Relaxed structures: TiTa

Films of TiTa with (100) faces were cut to different thicknesses. Each has the bulk's composition, and bare surfaces. The in-plane lattice was held at the bulk's, and all atoms relaxed.

TiTa (P4/nmm), relaxed in SG4 (VASP):
{"group": "P4/nmm", "origin": 2, "cell": {"a": 3.274, "c": 6.425}, "sites": [["Ta", "2c", 0.25, 0.25, 0.3769], ["Ti", "2c", 0.25, 0.25, 0.8693]]}

TiTa (P4/nmm), relaxed in r2SCAN+SOC (our DFT code):
{"group": "P4/nmm", "origin": 2, "cell": {"a": 3.298, "c": 6.478}, "sites": [["Ta", "2c", 0.25, 0.25, 0.3783], ["Ti", "2c", 0.25, 0.25, 0.8679]]}

The (100) surface of TiTa (P4/nmm), 4.9 Å film, relaxed in r2SCAN (our DFT code):
6
Lattice="3.3034 0 0 0 6.4681 0 0 0 16.2668" pbc="T T F"
Ti 1.652 0.826 6.593
Ta 1.652 4.041 6.698
Ta 0 2.4 8.133
Ti 0 5.679 8.133
Ta 1.652 4.041 9.568
Ti 1.652 0.826 9.674

The (100) surface of TiTa (P4/nmm), 4.9 Å film, relaxed in PBEsol (our DFT code):
6
Lattice="3.266 0 0 0 6.4247 0 0 0 16.2668" pbc="T T F"
Ti 1.633 0.813 6.617
Ta 1.633 4.023 6.704
Ta 0 2.384 8.133
Ti 0 5.639 8.133
Ti 1.633 0.813 9.649
Ta 1.633 4.023 9.563

The (100) surface of TiTa (P4/nmm), 4.9 Å film, relaxed in SG4 (VASP):
6
Lattice="3.2744 0 0 0 6.4247 0 0 0 16.2668" pbc="T T F"
Ti 1.637 0.814 6.599
Ta 1.637 4.021 6.699
Ta 0 2.38 8.133
Ti 0 5.643 8.133
Ta 1.637 4.021 9.568
Ti 1.637 0.814 9.668

The (100) surface of TiTa (P4/nmm), 4.9 Å film, relaxed in r2SCAN+SOC (our DFT code):
6
Lattice="3.2979 0 0 0 6.4768 0 0 0 16.2668" pbc="T T F"
Ti 1.649 0.828 6.594
Ta 1.649 4.046 6.696
Ta 0 2.403 8.133
Ti 0 5.687 8.133
Ta 1.649 4.046 9.571
Ti 1.649 0.828 9.673

The (100) surface of TiTa (P4/nmm), 8.2 Å film, relaxed in r2SCAN (our DFT code):
10
Lattice="3.3034 0 0 0 6.4681 0 0 0 19.5336" pbc="T T F"
Ti 1.652 0.798 6.556
Ta 1.652 4.052 6.699
Ta 0 2.401 8.069
Ti 0 5.682 8.139
Ti 1.652 0.873 9.767
Ta 1.652 4.009 9.767
Ti 0 5.682 11.394
Ta 0 2.401 11.464
Ta 1.652 4.052 12.834
Ti 1.652 0.798 12.977

The (100) surface of TiTa (P4/nmm), 8.2 Å film, relaxed in PBEsol (our DFT code):
10
Lattice="3.266 0 0 0 6.4247 0 0 0 19.5336" pbc="T T F"
Ti 1.633 0.796 6.575
Ta 1.633 4.03 6.711
Ta 0 2.382 8.086
Ti 0 5.643 8.137
Ti 1.633 0.847 9.767
Ta 1.633 3.994 9.767
Ta 0 2.382 11.448
Ti 0 5.643 11.396
Ta 1.633 4.03 12.823
Ti 1.633 0.796 12.959

The (100) surface of TiTa (P4/nmm), 8.2 Å film, relaxed in SG4 (VASP):
10
Lattice="3.2744 0 0 0 6.4247 0 0 0 19.5336" pbc="T T F"
Ti 1.637 0.798 6.561
Ta 1.637 4.026 6.7
Ta 0 2.382 8.087
Ti 0 5.645 8.13
Ti 1.637 0.842 9.767
Ta 1.637 3.999 9.767
Ta 0 2.382 11.446
Ti 0 5.645 11.403
Ta 1.637 4.026 12.833
Ti 1.637 0.798 12.973

The (100) surface of TiTa (P4/nmm), 8.2 Å film, relaxed in r2SCAN+SOC (our DFT code):
10
Lattice="3.2979 0 0 0 6.4768 0 0 0 19.5336" pbc="T T F"
Ti 1.649 0.799 6.558
Ta 1.649 4.06 6.697
Ta 0 2.402 8.074
Ti 0 5.69 8.144
Ti 1.649 0.871 9.767
Ta 1.649 4.016 9.767
Ti 0 5.69 11.39
Ta 0 2.402 11.46
Ta 1.649 4.06 12.836
Ti 1.649 0.799 12.975

The (100) surface of TiTa (P4/nmm), 11.4 Å film, relaxed in r2SCAN (our DFT code):
14
Lattice="3.3034 0 0 0 6.4681 0 0 0 22.8004" pbc="T T F"
Ti 1.652 0.8 6.555
Ta 1.652 4.057 6.656
Ta 0 2.412 8.059
Ti 0 5.667 8.117
Ti 1.652 0.859 9.74
Ta 1.652 4.014 9.715
Ta 0 2.455 11.4
Ti 0 5.612 11.4
Ti 1.652 0.859 13.061
Ta 1.652 4.014 13.085
Ta 0 2.412 14.741
Ti 0 5.667 14.684
Ta 1.652 4.057 16.144
Ti 1.652 0.8 16.245

The (100) surface of TiTa (P4/nmm), 11.4 Å film, relaxed in PBEsol (our DFT code):
14
Lattice="3.266 0 0 0 6.4247 0 0 0 22.8004" pbc="T T F"
Ti 1.633 0.79 6.611
Ta 1.633 4.04 6.697
Ta 0 2.397 8.099
Ti 0 5.627 8.151
Ti 1.633 0.839 9.743
Ta 1.633 3.998 9.741
Ta 0 2.423 11.4
Ti 0 5.589 11.4
Ti 1.633 0.839 13.058
Ta 1.633 3.998 13.06
Ti 0 5.627 14.649
Ta 0 2.397 14.702
Ta 1.633 4.04 16.104
Ti 1.633 0.79 16.189

The (100) surface of TiTa (P4/nmm), 11.4 Å film, relaxed in SG4 (VASP):
14
Lattice="3.2744 0 0 0 6.4247 0 0 0 22.8004" pbc="T T F"
Ti 1.637 0.792 6.585
Ta 1.637 4.035 6.679
Ta 0 2.394 8.091
Ti 0 5.63 8.135
Ti 1.637 0.839 9.744
Ta 1.637 4.001 9.732
Ta 0 2.426 11.4
Ti 0 5.587 11.4
Ti 1.637 0.839 13.056
Ta 1.637 4.001 13.069
Ta 0 2.394 14.709
Ti 0 5.63 14.665
Ta 1.637 4.035 16.121
Ti 1.637 0.792 16.216

The (100) surface of TiTa (P4/nmm), 11.4 Å film, relaxed in r2SCAN+SOC (our DFT code):
14
Lattice="3.2979 0 0 0 6.4768 0 0 0 22.8004" pbc="T T F"
Ti 1.649 0.803 6.556
Ta 1.649 4.063 6.658
Ta 0 2.413 8.064
Ti 0 5.676 8.119
Ti 1.649 0.859 9.744
Ta 1.649 4.021 9.717
Ta 0 2.454 11.4
Ti 0 5.619 11.4
Ti 1.649 0.859 13.057
Ta 1.649 4.021 13.084
Ta 0 2.413 14.736
Ti 0 5.676 14.681
Ta 1.649 4.063 16.142
Ti 1.649 0.803 16.244

The (100) surface of TiTa (P4/nmm), 14.7 Å film, relaxed in r2SCAN (our DFT code):
18
Lattice="3.3034 0 0 0 6.4681 0 0 0 26.0672" pbc="T T F"
Ti 1.652 0.775 6.538
Ta 1.652 4.06 6.655
Ta 0 2.396 8.024
Ti 0 5.67 8.139
Ta 1.652 3.979 9.679
Ti 1.652 0.895 9.758
Ti 0 5.595 11.306
Ta 0 2.487 11.438
Ti 1.652 0.812 13.034
Ta 1.652 4.095 13.034
Ta 0 2.487 14.63
Ti 0 5.595 14.761
Ti 1.652 0.895 16.309
Ta 1.652 3.979 16.388
Ti 0 5.67 17.928
Ta 0 2.396 18.043
Ta 1.652 4.06 19.412
Ti 1.652 0.775 19.529

The (100) surface of TiTa (P4/nmm), 14.7 Å film, relaxed in PBEsol (our DFT code):
18
Lattice="3.266 0 0 0 6.4247 0 0 0 26.0672" pbc="T T F"
Ti 1.633 0.795 6.597
Ta 1.633 4.032 6.706
Ta 0 2.387 8.102
Ti 0 5.637 8.146
Ta 1.633 4.005 9.731
Ti 1.633 0.841 9.784
Ta 0 2.44 11.416
Ti 0 5.565 11.413
Ti 1.633 0.843 13.034
Ta 1.633 3.994 13.034
Ta 0 2.44 14.651
Ti 0 5.565 14.654
Ti 1.633 0.841 16.283
Ta 1.633 4.005 16.336
Ti 0 5.637 17.921
Ta 0 2.387 17.966
Ta 1.633 4.032 19.361
Ti 1.633 0.795 19.47

The (100) surface of TiTa (P4/nmm), 14.7 Å film, relaxed in SG4 (VASP):
18
Lattice="3.2744 0 0 0 6.4247 0 0 0 26.0672" pbc="T T F"
Ti 1.637 0.797 6.568
Ta 1.637 4.027 6.684
Ta 0 2.385 8.088
Ti 0 5.638 8.126
Ta 1.637 4.007 9.717
Ti 1.637 0.839 9.776
Ta 0 2.443 11.41
Ti 0 5.565 11.405
Ti 1.637 0.843 13.034
Ta 1.637 3.997 13.034
Ta 0 2.443 14.657
Ti 0 5.565 14.662
Ti 1.637 0.839 16.291
Ta 1.637 4.007 16.35
Ti 0 5.638 17.941
Ta 0 2.385 17.979
Ta 1.637 4.027 19.383
Ti 1.637 0.797 19.499

The (100) surface of TiTa (P4/nmm), 14.7 Å film, relaxed in r2SCAN+SOC (our DFT code):
18
Lattice="3.2979 0 0 0 6.4768 0 0 0 26.0672" pbc="T T F"
Ti 1.649 0.779 6.543
Ta 1.649 4.068 6.66
Ta 0 2.398 8.032
Ti 0 5.68 8.149
Ta 1.649 3.984 9.689
Ti 1.649 0.897 9.758
Ti 0 5.61 11.306
Ta 0 2.478 11.44
Ti 1.649 0.807 13.034
Ta 1.649 4.101 13.034
Ta 0 2.478 14.627
Ti 0 5.61 14.761
Ti 1.649 0.897 16.309
Ta 1.649 3.984 16.379
Ti 0 5.68 17.918
Ta 0 2.398 18.036
Ta 1.649 4.068 19.408
Ti 1.649 0.779 19.524
